Relaxed structures: AcBr3

In AcBr3, every Br atom was replaced by Cl or I. Each began in the structure of AcBr3, and the atoms and the lattice relaxed within its symmetry.

AcBr3 (P63/m), relaxed in r2SCAN:
{"group": "P6_3/m", "cell": {"a": 8.187, "c": 4.723}, "sites": [["Ac", "2c", "1/3", "2/3", 0.25], ["Br", "6h", 0.0859, 0.3866, 0.75]]}

AcBr3 (P63/m), relaxed in PBEsol:
{"group": "P6_3/m", "cell": {"a": 8.05, "c": 4.648}, "sites": [["Ac", "2c", "1/3", "2/3", 0.25], ["Br", "6h", 0.0856, 0.3849, 0.75]]}

AcBr3 (P63/m), relaxed in r2SCAN+D4:
{"group": "P6_3/m", "cell": {"a": 8.083, "c": 4.714}, "sites": [["Ac", "2c", "1/3", "2/3", 0.25], ["Br", "6h", 0.0857, 0.3828, 0.75]]}

AcCl3 (P63/m), relaxed in r2SCAN:
{"group": "P6_3/m", "cell": {"a": 7.71, "c": 4.567}, "sites": [["Ac", "2c", "1/3", "2/3", 0.25], ["Cl", "6h", 0.0864, 0.3903, 0.75]]}

AcCl3 (P63/m), relaxed in PBEsol:
{"group": "P6_3/m", "cell": {"a": 7.603, "c": 4.497}, "sites": [["Ac", "2c", "1/3", "2/3", 0.25], ["Cl", "6h", 0.0863, 0.3894, 0.75]]}

AcCl3 (P63/m), relaxed in r2SCAN+D4:
{"group": "P6_3/m", "cell": {"a": 7.615, "c": 4.556}, "sites": [["Ac", "2c", "1/3", "2/3", 0.25], ["Cl", "6h", 0.0865, 0.3861, 0.75]]}

AcI3 (P63/m), relaxed in r2SCAN:
{"group": "P6_3/m", "cell": {"a": 8.996, "c": 4.936}, "sites": [["Ac", "2c", "1/3", "2/3", 0.25], ["I", "6h", 0.0868, 0.3864, 0.75]]}

AcI3 (P63/m), relaxed in PBEsol:
{"group": "P6_3/m", "cell": {"a": 8.774, "c": 4.864}, "sites": [["Ac", "2c", "1/3", "2/3", 0.25], ["I", "6h", 0.0849, 0.3835, 0.75]]}

AcI3 (P63/m), relaxed in r2SCAN+D4:
{"group": "P6_3/m", "cell": {"a": 8.864, "c": 4.938}, "sites": [["Ac", "2c", "1/3", "2/3", 0.25], ["I", "6h", 0.0856, 0.3827, 0.75]]}

AcCl3 (P63/m), held on the lattice of AcBr3, relaxed in r2SCAN:
{"group": "P6_3/m", "cell": {"a": 8.187, "c": 4.722}, "sites": [["Ac", "2c", "1/3", "2/3", 0.25], ["Cl", "6h", 0.0887, 0.4138, 0.75]]}

AcCl3 (P63/m), held on the lattice of AcBr3, relaxed in PBEsol:
{"group": "P6_3/m", "cell": {"a": 8.05, "c": 4.648}, "sites": [["Ac", "2c", "1/3", "2/3", 0.25], ["Cl", "6h", 0.0881, 0.413, 0.75]]}

AcCl3 (P63/m), held on the lattice of AcBr3, relaxed in r2SCAN+D4:
{"group": "P6_3/m", "cell": {"a": 8.083, "c": 4.714}, "sites": [["Ac", "2c", "1/3", "2/3", 0.25], ["Cl", "6h", 0.0875, 0.4091, 0.75]]}
